Relaxed structures: Cd3SeTe2

In Cd3SeTe2, one Se atom in 6 was replaced by P, As or I. All runs used one cell of 36 atoms, in which the atoms and the lattice relaxed.

P substituting for Se in Cd3SeTe2 (Cc), 1 in 6, relaxed in r2SCAN:
36
Lattice="-1.2837 -6.7689 -7.3832 -1.2955 6.7743 -7.3861 10.482 -0.0075 -7.425" pbc="T T T"
Cd 6.595 -1.025 -18.503
Se 5.315 1.087 -17.488
Cd 5.269 1.022 -14.81
Cd 5.253 -3.261 -14.674
Cd 1.48 -1.133 -14.658
Cd 9.18 3.5 -14.669
Te 7.937 -3.41 -13.814
Se 3.998 -1.09 -13.779
Te 7.919 1.119 -13.813
Te 0.091 1.162 -13.78
Te 3.981 3.337 -13.81
Se 7.919 5.682 -13.796
Cd 3.932 -1.031 -11.091
Cd 4.089 -5.657 -10.98
Cd 7.885 -3.516 -10.99
Cd 0.162 1.136 -10.953
Cd 8.033 1.127 -10.987
Cd 3.914 3.27 -10.988
Cd 0.012 -3.509 -10.95
Te 2.696 -3.364 -10.067
Te -1.251 -1.141 -10.051
Te 6.602 -1.148 -10.106
Se 2.682 1.095 -10.072
Te 6.604 3.421 -10.113
Te -1.219 3.45 -10.069
Te 2.641 5.626 -10.092
Cd -1.271 -5.734 -7.382
Cd 2.558 0.889 -7.376
Cd 6.69 -1.137 -7.276
Cd 2.549 -3.121 -7.223
Cd -1.002 -1.124 -7.2
P 1.365 -1.084 -6.381
Te 5.263 1.143 -6.418
Te 1.384 3.329 -6.392
Cd 1.298 -1.011 -3.875
Se 0.057 1.073 -2.676

P substituting for Se in Cd3SeTe2 (Cc), 1 in 6, relaxed in PBEsol:
36
Lattice="-1.2725 -6.7032 -7.3098 -1.2804 6.7058 -7.3107 10.3762 -0.0055 -7.3504" pbc="T T T"
Cd 6.529 -1.019 -18.316
Se 5.262 1.075 -17.312
Cd 5.217 1.015 -14.659
Cd 5.2 -3.231 -14.528
Cd 1.464 -1.122 -14.509
Cd 9.091 3.464 -14.521
Te 7.856 -3.371 -13.676
Te 7.841 1.106 -13.675
Te 3.939 3.306 -13.674
Se 7.841 5.626 -13.656
Se 3.958 -1.079 -13.639
Te 0.092 1.153 -13.642
Cd 3.892 -1.025 -10.978
Cd 4.045 -5.604 -10.872
Cd 7.806 -3.48 -10.882
Cd 7.952 1.116 -10.878
Cd 3.876 3.238 -10.881
Cd 0.011 -3.475 -10.841
Cd 0.159 1.121 -10.843
Te 2.667 -3.335 -9.964
Te 6.535 -1.137 -10.005
Se 2.656 1.083 -9.968
Te -1.204 3.414 -9.967
Te 6.537 3.385 -10.012
Te 2.613 5.569 -9.99
Te -1.239 -1.132 -9.947
Cd -1.259 -5.674 -7.304
Cd 2.535 0.886 -7.298
Cd 2.521 -3.093 -7.154
Cd 6.621 -1.123 -7.203
Cd -0.994 -1.116 -7.128
Te 5.207 1.134 -6.355
P 1.351 -1.072 -6.317
Te 1.374 3.297 -6.328
Cd 1.287 -1.005 -3.832
Se 0.059 1.06 -2.647

P substituting for Se in Cd3SeTe2 (Cc), 1 in 6, relaxed in HSE06:
36
Lattice="-1.3034 -6.806 -7.428 -1.3083 6.7828 -7.4058 10.4284 -0.016 -7.425" pbc="T T T"
Cd 6.52 -1.062 -18.56
Se 5.255 1.061 -17.536
Cd 5.211 1.003 -14.852
Cd 5.191 -3.296 -14.727
Cd 1.434 -1.155 -14.717
Cd 9.114 3.493 -14.705
Te 7.875 -3.446 -13.848
Se 3.95 -1.118 -13.818
Te 0.049 1.138 -13.826
Te 7.864 1.103 -13.837
Te 3.93 3.323 -13.84
Se 7.857 5.677 -13.814
Cd 3.89 -1.057 -11.122
Cd 4.041 -5.693 -11.021
Cd -0.017 -3.538 -11.011
Cd 7.83 -3.538 -11.022
Cd 0.128 1.124 -10.997
Cd 7.974 1.113 -11.008
Cd 3.873 3.258 -11.016
Te 2.659 -3.396 -10.102
Te -1.272 -1.166 -10.098
Te 6.554 -1.169 -10.124
Se 2.645 1.075 -10.1
Te -1.239 3.441 -10.103
Te 6.558 3.414 -10.121
Te 2.617 5.622 -10.107
Cd -1.294 -5.768 -7.431
Cd 2.523 0.898 -7.392
Cd 2.504 -3.154 -7.261
Cd 6.644 -1.152 -7.293
Cd -1.024 -1.145 -7.253
P 1.347 -1.099 -6.393
Te 5.232 1.134 -6.418
Te 1.365 3.335 -6.407
Cd 1.29 -1.018 -3.881
Se 0.052 1.076 -2.684

As substituting for Se in Cd3SeTe2 (Cc), 1 in 6, relaxed in r2SCAN:
36
Lattice="-1.2792 -6.7629 -7.3991 -1.2997 6.7748 -7.4064 10.5234 -0.0118 -7.4507" pbc="T T T"
Cd 6.626 -1.023 -18.56
Se 5.34 1.084 -17.538
Cd 5.293 1.018 -14.859
Cd 5.284 -3.256 -14.716
Cd 1.5 -1.133 -14.688
Cd 9.215 3.493 -14.706
Te 4.024 3.337 -13.852
Te 7.961 -3.413 -13.84
Se 4.02 -1.09 -13.817
Te 7.934 1.128 -13.84
Te 0.094 1.158 -13.814
Se 7.954 5.679 -13.839
Cd 3.963 -1.031 -11.129
Cd 4.118 -5.659 -11.013
Cd 0.022 -3.505 -10.974
Cd 7.917 -3.517 -11.015
Cd 0.169 1.14 -10.982
Cd 8.062 1.127 -11.012
Cd 3.945 3.28 -11.029
Te 2.715 -3.365 -10.117
Te -1.254 -1.135 -10.093
Te 6.63 -1.149 -10.136
Se 2.702 1.102 -10.13
Te -1.232 3.436 -10.079
Te 6.63 3.421 -10.14
Te 2.664 5.623 -10.108
Cd -1.271 -5.72 -7.386
Cd 2.618 0.941 -7.443
Cd 2.617 -3.169 -7.277
Cd 6.732 -1.137 -7.307
Cd -1.074 -1.111 -7.242
As 1.368 -1.083 -6.388
Te 5.3 1.137 -6.439
Te 1.382 3.328 -6.406
Cd 1.301 -1.012 -3.797
Se 0.045 1.089 -2.664

As substituting for Se in Cd3SeTe2 (Cc), 1 in 6, relaxed in PBEsol:
36
Lattice="-1.2717 -6.7037 -7.3282 -1.2814 6.7074 -7.3298 10.4133 -0.0066 -7.3756" pbc="T T T"
Cd 6.556 -1.02 -18.375
Se 5.286 1.071 -17.361
Cd 5.239 1.01 -14.707
Cd 5.224 -3.228 -14.571
Cd 9.123 3.458 -14.558
Cd 1.48 -1.126 -14.541
Te 7.873 -3.38 -13.702
Se 3.977 -1.08 -13.679
Te 0.093 1.144 -13.675
Te 7.855 1.115 -13.702
Te 3.979 3.308 -13.715
Se 7.875 5.625 -13.699
Cd 3.919 -1.024 -11.016
Cd 4.069 -5.61 -10.907
Cd 0.017 -3.475 -10.869
Cd 7.833 -3.482 -10.905
Cd 0.166 1.124 -10.873
Cd 7.977 1.118 -10.902
Cd 3.905 3.248 -10.921
Te 2.684 -3.338 -10.018
Te -1.242 -1.13 -9.99
Te 6.56 -1.138 -10.036
Se 2.674 1.091 -10.026
Te -1.214 3.401 -9.978
Te 6.563 3.389 -10.039
Te 2.639 5.569 -10.005
Cd 2.593 0.937 -7.364
Cd -1.264 -5.669 -7.311
Cd 2.58 -3.149 -7.211
Cd -1.069 -1.114 -7.172
Cd 6.658 -1.123 -7.235
Te 5.244 1.131 -6.375
As 1.354 -1.071 -6.325
Te 1.373 3.297 -6.342
Cd 1.288 -1.002 -3.754
Se 0.047 1.078 -2.635

As substituting for Se in Cd3SeTe2 (Cc), 1 in 6, relaxed in HSE06:
36
Lattice="-1.3035 -6.8085 -7.4334 -1.3095 6.8092 -7.4329 10.4416 -0.005 -7.4428" pbc="T T T"
Cd 6.523 -1.036 -18.605
Se 5.261 1.09 -17.577
Cd 5.217 1.024 -14.892
Cd 5.199 -3.279 -14.758
Cd 1.443 -1.142 -14.739
Cd 9.123 3.518 -14.735
Te 7.876 -3.44 -13.859
Se 3.962 -1.098 -13.85
Te 0.048 1.149 -13.856
Te 7.864 1.136 -13.857
Te 3.955 3.357 -13.88
Se 7.866 5.709 -13.855
Cd 3.903 -1.039 -11.153
Cd 3.887 3.294 -11.056
Cd 4.049 -5.692 -11.044
Cd -0.015 -3.535 -11.025
Cd 7.835 -3.53 -11.029
Cd 0.13 1.144 -11.024
Cd 7.982 1.131 -11.024
Se 2.658 1.107 -10.154
Te 2.668 -3.386 -10.146
Te -1.275 -1.151 -10.137
Te 6.564 -1.154 -10.147
Te 6.57 3.441 -10.15
Te -1.249 3.45 -10.114
Te 2.636 5.654 -10.127
Cd 2.557 0.968 -7.457
Cd -1.299 -5.769 -7.423
Cd 2.544 -3.215 -7.307
Cd -1.101 -1.138 -7.298
Cd 6.658 -1.141 -7.316
As 1.355 -1.089 -6.396
Te 5.25 1.148 -6.439
Te 1.362 3.361 -6.42
Cd 1.286 -1.018 -3.801
Se 0.043 1.097 -2.669

I substituting for Se in Cd3SeTe2 (Cc), 1 in 6, relaxed in r2SCAN:
36
Lattice="-1.3268 -6.8734 -7.4714 -1.3271 6.8707 -7.4689 10.5816 -0.0016 -7.4754" pbc="T T T"
Cd 6.576 -1.04 -18.713
Se 5.322 1.095 -17.66
Cd 5.28 1.026 -14.965
Cd 9.226 -5.835 -14.941
Cd 9.054 -1.155 -14.945
Cd 5.26 -3.305 -14.828
Cd 1.483 -1.157 -14.783
Cd 9.216 3.56 -14.818
Te 7.944 -3.508 -13.906
Se 4.015 -1.108 -13.929
Te 0.003 1.113 -13.912
Te 7.937 1.186 -13.903
Te 4.064 3.397 -13.928
Se 7.971 5.761 -13.934
Cd 4.002 -1.029 -11.238
Cd 4.124 -5.714 -11.079
Cd -0.024 -3.574 -11.07
Cd 7.878 -3.563 -11.058
Cd 8.049 1.149 -11.052
Cd 0.153 1.16 -11.059
Cd 3.971 3.305 -11.09
Te 2.692 -3.39 -10.265
Te -1.304 -1.157 -10.26
Te 6.648 -1.159 -10.198
Se 2.698 1.109 -10.238
Te -1.317 3.433 -10.178
Te 6.659 3.483 -10.196
Te 2.736 5.711 -10.165
Cd 2.813 1.326 -7.602
Cd 2.799 -3.615 -7.484
Cd 6.781 -1.148 -7.37
Te 5.374 1.152 -6.455
I 1.362 -1.119 -6.45
Te 1.341 3.426 -6.449
Cd 1.33 -1.04 -3.329
Se 0.006 1.146 -2.687

I substituting for Se in Cd3SeTe2 (Cc), 1 in 6, relaxed in PBEsol:
36
Lattice="-1.3177 -6.8081 -7.3817 -1.317 6.8059 -7.3798 10.4711 -0.0004 -7.3798" pbc="T T T"
Cd 6.503 -1.033 -18.476
Se 5.259 1.085 -17.445
Cd 9.129 -5.778 -14.755
Cd 5.22 1.021 -14.776
Cd 8.973 -1.142 -14.748
Cd 5.201 -3.272 -14.646
Cd 1.459 -1.142 -14.609
Cd 9.118 3.529 -14.637
Se 3.967 -1.095 -13.761
Te 4.017 3.367 -13.758
Se 7.885 5.708 -13.761
Te 7.857 -3.476 -13.737
Te -0.006 1.102 -13.746
Te 7.85 1.181 -13.735
Cd 3.956 -1.022 -11.095
Cd 3.924 3.271 -10.95
Cd 4.073 -5.658 -10.94
Cd -0.028 -3.537 -10.936
Cd 7.793 -3.528 -10.921
Cd 0.144 1.147 -10.923
Cd 7.96 1.138 -10.916
Te 2.659 -3.357 -10.143
Te -1.296 -1.147 -10.137
Te 6.577 -1.147 -10.074
Se 2.665 1.095 -10.111
Te -1.31 3.399 -10.064
Te 6.587 3.449 -10.073
Te 2.705 5.656 -10.05
Cd 2.773 1.302 -7.493
Cd 2.758 -3.566 -7.383
Cd 6.707 -1.137 -7.274
I 1.345 -1.109 -6.371
Te 5.32 1.144 -6.376
Te 1.323 3.4 -6.373
Cd 1.314 -1.032 -3.304
Se 0.003 1.136 -2.66

I substituting for Se in Cd3SeTe2 (Cc), 1 in 6, relaxed in HSE06:
36
Lattice="-1.3137 -6.8785 -7.496 -1.3059 6.8818 -7.5004 10.5819 0.0084 -7.5278" pbc="T T T"
Cd 6.599 -1.031 -18.804
Se 5.352 1.111 -17.742
Cd 9.234 -5.826 -15.015
Cd 9.068 -1.143 -15.032
Cd 5.3 1.04 -15.037
Cd 5.28 -3.303 -14.902
Cd 9.234 3.572 -14.9
Cd 1.508 -1.15 -14.847
Te 7.966 -3.492 -13.974
Se 4.041 -1.1 -13.988
Te 0.039 1.123 -13.966
Te 7.963 1.197 -13.973
Te 4.091 3.417 -13.992
Se 7.993 5.777 -14.009
Cd 4.01 -1.03 -11.29
Cd 3.987 3.329 -11.153
Cd 4.132 -5.72 -11.14
Cd -0.005 -3.572 -11.12
Cd 7.885 -3.556 -11.124
Cd 0.172 1.165 -11.115
Cd 8.058 1.158 -11.123
Te 2.711 -3.395 -10.304
Te -1.276 -1.15 -10.294
Se 2.72 1.126 -10.287
Te 6.662 -1.148 -10.25
Te -1.287 3.438 -10.21
Te 6.676 3.493 -10.248
Te 2.752 5.73 -10.205
Cd 2.819 1.331 -7.646
Cd 2.806 -3.618 -7.521
Cd 6.779 -1.141 -7.42
I 1.38 -1.118 -6.475
Te 5.38 1.161 -6.492
Te 1.362 3.436 -6.476
Cd 1.325 -1.044 -3.357
Se 0.018 1.15 -2.691
